Relaxed structures: Sc7Cl12

In Sc7Cl12, one Sc atom in 14 (6-fold site) was replaced by Y or In. All runs used one cell of 38 atoms, in which the atoms and the lattice relaxed.

Sc7Cl12 (R-3), relaxed in r2SCAN+SOC:
{"group": "R-3", "cell": {"a": 12.893, "c": 8.813}, "sites": [["Cl", "18f", 0.0258, 0.5883, 0.1631], ["Cl", "18f", 0.0509, 0.1848, 0.8402], ["Sc", "3a", 0, 0, 0], ["Sc", "18f", 0.0461, 0.1659, 0.3392]]}

Sc7Cl12 (R-3), relaxed in HSEsol:
{"group": "R-3", "cell": {"a": 12.686, "c": 8.691}, "sites": [["Cl", "18f", 0.0265, 0.5892, 0.163], ["Cl", "18f", 0.0515, 0.1877, 0.8433], ["Sc", "3a", 0, 0, 0], ["Sc", "18f", 0.0462, 0.1647, 0.3358]]}

Y substituting for Sc (6-fold site) in Sc7Cl12 (R-3), 1 in 14, relaxed in r2SCAN:
{"group": "R-3", "cell": {"a": 12.903, "c": 17.796}, "sites": [["Cl", "18f", 0.0239, 0.5867, 0.4182], ["Cl", "18f", 0.0251, 0.5873, 0.9186], ["Cl", "18f", 0.0493, 0.1826, 0.5806], ["Cl", "18f", 0.0526, 0.1912, 0.0845], ["Sc", "3b", 0, 0, 0.5], ["Sc", "18f", 0.0456, 0.1643, 0.8277], ["Sc", "18f", 0.0462, 0.1683, 0.3301], ["Y", "3a", 0, 0, 0]]}

Y substituting for Sc (6-fold site) in Sc7Cl12 (R-3), 1 in 14, relaxed in PBEsol:
{"group": "R-3", "cell": {"a": 12.753, "c": 17.47}, "sites": [["Cl", "18f", 0.0216, 0.5868, 0.4171], ["Cl", "18f", 0.023, 0.5875, 0.918], ["Cl", "18f", 0.0497, 0.1832, 0.5813], ["Cl", "18f", 0.0526, 0.1912, 0.0858], ["Sc", "3b", 0, 0, 0.5], ["Sc", "18f", 0.0472, 0.1697, 0.3293], ["Sc", "18f", 0.0472, 0.1678, 0.8271], ["Y", "3a", 0, 0, 0]]}

Y substituting for Sc (6-fold site) in Sc7Cl12 (R-3), 1 in 14, relaxed in r2SCAN+SOC:
{"group": "R-3", "cell": {"a": 12.901, "c": 17.805}, "sites": [["Cl", "18f", 0.024, 0.5869, 0.4182], ["Cl", "18f", 0.0252, 0.5874, 0.9187], ["Cl", "18f", 0.0495, 0.1828, 0.5805], ["Cl", "18f", 0.0527, 0.1912, 0.0845], ["Sc", "3b", 0, 0, 0.5], ["Sc", "18f", 0.0456, 0.1644, 0.8277], ["Sc", "18f", 0.0461, 0.168, 0.3302], ["Y", "3a", 0, 0, 0]]}

Y substituting for Sc (6-fold site) in Sc7Cl12 (R-3), 1 in 14, relaxed in HSE06:
{"group": "R-3", "cell": {"a": 12.999, "c": 17.79}, "sites": [["Cl", "18f", 0.0277, 0.5885, 0.9209], ["Cl", "18f", 0.0277, 0.5841, 0.4178], ["Cl", "18f", 0.0493, 0.1842, 0.5788], ["Cl", "18f", 0.0546, 0.1904, 0.0838], ["Sc", "3b", 0, 0, 0.5], ["Sc", "18f", 0.0431, 0.1554, 0.8263], ["Sc", "18f", 0.0456, 0.1681, 0.3324], ["Y", "3a", 0, 0, 0]]}

Y substituting for Sc (6-fold site) in Sc7Cl12 (R-3), 1 in 14, relaxed in HSEsol:
{"group": "R-3", "cell": {"a": 12.695, "c": 17.547}, "sites": [["Cl", "18f", 0.0249, 0.5874, 0.4178], ["Cl", "18f", 0.0265, 0.5882, 0.9191], ["Cl", "18f", 0.0504, 0.1868, 0.5782], ["Cl", "18f", 0.0531, 0.1942, 0.0835], ["Sc", "3b", 0, 0, 0.5], ["Sc", "18f", 0.0455, 0.1645, 0.3325], ["Sc", "18f", 0.0459, 0.1646, 0.8299], ["Y", "3a", 0, 0, 0]]}

In substituting for Sc (6-fold site) in Sc7Cl12 (R-3), 1 in 14, relaxed in r2SCAN:
{"group": "R-3", "cell": {"a": 13.014, "c": 18.611}, "sites": [["Cl", "18f", 0.0109, 0.5802, 0.415], ["Cl", "18f", 0.0167, 0.5856, 0.9244], ["Cl", "18f", 0.0457, 0.172, 0.5847], ["Cl", "18f", 0.0492, 0.182, 0.1118], ["In", "3a", 0, 0, 0], ["Sc", "3b", 0, 0, 0.5], ["Sc", "18f", 0.0443, 0.1677, 0.3236], ["Sc", "18f", 0.0492, 0.1821, 0.8156]]}

In substituting for Sc (6-fold site) in Sc7Cl12 (R-3), 1 in 14, relaxed in PBEsol:
{"group": "R-3", "cell": {"a": 12.741, "c": 18.418}, "sites": [["Cl", "18f", 0.0115, 0.5812, 0.4143], ["Cl", "18f", 0.0179, 0.588, 0.9236], ["Cl", "18f", 0.0464, 0.1756, 0.5842], ["Cl", "18f", 0.051, 0.1862, 0.1091], ["In", "3a", 0, 0, 0], ["Sc", "3b", 0, 0, 0.5], ["Sc", "18f", 0.0457, 0.1698, 0.3258], ["Sc", "18f", 0.0502, 0.1809, 0.8177]]}

In substituting for Sc (6-fold site) in Sc7Cl12 (R-3), 1 in 14, relaxed in r2SCAN+SOC:
{"group": "R-3", "cell": {"a": 13.011, "c": 18.612}, "sites": [["Cl", "18f", 0.0109, 0.5803, 0.415], ["Cl", "18f", 0.0167, 0.5858, 0.9244], ["Cl", "18f", 0.0458, 0.1721, 0.5847], ["Cl", "18f", 0.0493, 0.182, 0.1118], ["In", "3a", 0, 0, 0], ["Sc", "3b", 0, 0, 0.5], ["Sc", "18f", 0.0443, 0.1675, 0.3236], ["Sc", "18f", 0.0493, 0.1823, 0.8156]]}

In substituting for Sc (6-fold site) in Sc7Cl12 (R-3), 1 in 14, relaxed in HSE06:
{"group": "R-3", "cell": {"a": 13.39, "c": 18.484}, "sites": [["Cl", "18f", 0.0123, 0.5751, 0.4154], ["Cl", "18f", 0.0226, 0.5834, 0.9292], ["Cl", "18f", 0.0452, 0.1733, 0.1187], ["Cl", "18f", 0.0502, 0.1753, 0.579], ["In", "3a", 0, 0, 0], ["Sc", "3b", 0, 0, 0.5], ["Sc", "18f", 0.0402, 0.1467, 0.3265], ["Sc", "18f", 0.0464, 0.1867, 0.8123]]}

In substituting for Sc (6-fold site) in Sc7Cl12 (R-3), 1 in 14, relaxed in HSEsol:
{"group": "R-3", "cell": {"a": 13.082, "c": 18.148}, "sites": [["Cl", "18f", 0.0126, 0.5773, 0.4142], ["Cl", "18f", 0.0196, 0.5832, 0.9282], ["Cl", "18f", 0.046, 0.1782, 0.1155], ["Cl", "18f", 0.0498, 0.1781, 0.5795], ["In", "3a", 0, 0, 0], ["Sc", "3b", 0, 0, 0.5], ["Sc", "18f", 0.0402, 0.1498, 0.3266], ["Sc", "18f", 0.0462, 0.187, 0.8152]]}
